Relaxed structures: Ba2ZrTiO6

The amount of N in Ba2ZrTiO6 was varied, by putting it in place of one O atom in cells of 20 and 10 atoms. In each cell the atoms and the lattice relaxed.

N substituting for O in Ba2ZrTiO6 (Fm-3m), 8.33% N, spin-polarized, relaxed in PBE (VASP):
20
Lattice="4.1242 -4.177 0 4.1242 4.177 0 0 0 8.2809" pbc="T T T"
Ti 4.124 -4.123 0
O 4.124 -2.175 0
O 2.001 -0.018 0
Zr 4.124 0.038 0
O 6.247 -0.018 0
O 4.124 2.11 0
O 4.124 -4.174 2.004
Ba 2.064 -2.063 2.051
Ba 6.184 -2.063 2.051
O 4.124 -0.046 2.113
Zr 4.124 -4.122 4.14
O 4.124 -2.061 4.14
O 2.122 -0.005 4.14
Ti 4.124 0.016 4.14
O 6.127 -0.005 4.14
N 4.124 1.994 4.14
Ba 2.064 -2.063 6.23
Ba 6.184 -2.063 6.23
O 4.124 -0.046 6.168
O 4.124 -4.174 6.277

N substituting for O in Ba2ZrTiO6 (Fm-3m), 16.7% N, spin-polarized, relaxed in PBE (VASP):
10
Lattice="0 4.2169 4.1308 4.1308 0 4.1308 4.1308 4.2169 0" pbc="T T T"
O 4.131 4.202 2.007
Ba 2.065 2.136 2.065
Ti 4.131 0.022 4.131
N 4.131 2.015 4.131
O 2.007 4.202 4.131
O 6.254 4.202 4.131
Zr 4.131 4.274 4.131
O 4.131 6.345 4.131
Ba 6.196 6.353 6.196
O 4.131 4.202 6.254
